Relaxed structures: Ta8Al

In Ta8Al, every Al atom was replaced by Ga, Cd or In. Each began in the structure of Ta8Al, and the atoms and the lattice relaxed within its symmetry.

Ta8Al (I4/mmm), relaxed in MS0 (VASP):
{"group": "I4/mmm", "cell": {"a": 9.652, "c": 3.356}, "sites": [["Al", "2a", 0, 0, 0], ["Ta", "8h", 0.1664, 0.1664, 0.5], ["Ta", "8i", 0, 0.3307, 0]]}

Ta8Ga (I4/mmm), relaxed in PBEsol (our DFT code):
{"group": "I4/mmm", "cell": {"a": 9.605, "c": 3.39}, "sites": [["Ga", "2a", 0, 0, 0], ["Ta", "8h", 0.1649, 0.1649, 0.5], ["Ta", "8i", 0, 0.3312, 0]]}

Ta8Ga (I4/mmm), relaxed in r2SCAN+SOC (our DFT code):
{"group": "I4/mmm", "cell": {"a": 9.637, "c": 3.436}, "sites": [["Ga", "2a", 0, 0, 0], ["Ta", "8h", 0.1646, 0.1646, 0.5], ["Ta", "8i", 0, 0.3315, 0]]}

Ta8Ga (I4/mmm), relaxed in MS0 (VASP):
{"group": "I4/mmm", "cell": {"a": 9.584, "c": 3.385}, "sites": [["Ga", "2a", 0, 0, 0], ["Ta", "8h", 0.165, 0.165, 0.5], ["Ta", "8i", 0, 0.3307, 0]]}

Ta8Ga (I4/mmm), relaxed in HSE06 (our DFT code):
{"group": "I4/mmm", "cell": {"a": 9.642, "c": 3.447}, "sites": [["Ga", "2a", 0, 0, 0], ["Ta", "8h", 0.165, 0.165, 0.5], ["Ta", "8i", 0, 0.332, 0]]}

Ta8Cd (I4/mmm), relaxed in r2SCAN+SOC (our DFT code):
{"group": "I4/mmm", "cell": {"a": 9.768, "c": 3.441}, "sites": [["Cd", "2a", 0, 0, 0], ["Ta", "8h", 0.1702, 0.1702, 0.5], ["Ta", "8i", 0, 0.3336, 0]]}

Ta8Cd (I4/mmm), relaxed in MS0 (VASP):
{"group": "I4/mmm", "cell": {"a": 9.717, "c": 3.391}, "sites": [["Cd", "2a", 0, 0, 0], ["Ta", "8h", 0.1707, 0.1707, 0.5], ["Ta", "8i", 0, 0.3331, 0]]}

Ta8Cd (I4/mmm), relaxed in HSE06 (our DFT code):
{"group": "I4/mmm", "cell": {"a": 9.773, "c": 3.454}, "sites": [["Cd", "2a", 0, 0, 0], ["Ta", "8h", 0.1708, 0.1708, 0.5], ["Ta", "8i", 0, 0.3341, 0]]}

Ta8In (I4/mmm), relaxed in MS0 (VASP):
{"group": "I4/mmm", "cell": {"a": 9.807, "c": 3.359}, "sites": [["In", "2a", 0, 0, 0], ["Ta", "8h", 0.1718, 0.1718, 0.5], ["Ta", "8i", 0, 0.3343, 0]]}

Ta8In (I4/mmm), held on the lattice of Ta8Al, relaxed in r2SCAN (our DFT code):
{"group": "I4/mmm", "cell": {"a": 9.681, "c": 3.425}, "sites": [["In", "2a", 0, 0, 0], ["Ta", "8h", 0.1702, 0.1702, 0.5], ["Ta", "8i", 0, 0.3338, 0]]}

Ta8In (I4/mmm), held on the lattice of Ta8Al, relaxed in PBEsol (our DFT code):
{"group": "I4/mmm", "cell": {"a": 9.655, "c": 3.374}, "sites": [["In", "2a", 0, 0, 0], ["Ta", "8h", 0.1704, 0.1704, 0.5], ["Ta", "8i", 0, 0.3337, 0]]}

Ta8In (I4/mmm), held on the lattice of Ta8Al, relaxed in r2SCAN+SOC (our DFT code):
{"group": "I4/mmm", "cell": {"a": 9.672, "c": 3.43}, "sites": [["In", "2a", 0, 0, 0], ["Ta", "8h", 0.1701, 0.1701, 0.5], ["Ta", "8i", 0, 0.3338, 0]]}

Ta8In (I4/mmm), held on the lattice of Ta8Al, relaxed in MS0 (VASP):
{"group": "I4/mmm", "cell": {"a": 9.652, "c": 3.355}, "sites": [["In", "2a", 0, 0, 0], ["Ta", "8h", 0.1709, 0.1709, 0.5], ["Ta", "8i", 0, 0.3338, 0]]}

Ta8In (I4/mmm), held on the lattice of Ta8Al, relaxed in HSE06 (our DFT code):
{"group": "I4/mmm", "cell": {"a": 9.668, "c": 3.445}, "sites": [["In", "2a", 0, 0, 0], ["Ta", "8h", 0.1705, 0.1705, 0.5], ["Ta", "8i", 0, 0.3342, 0]]}
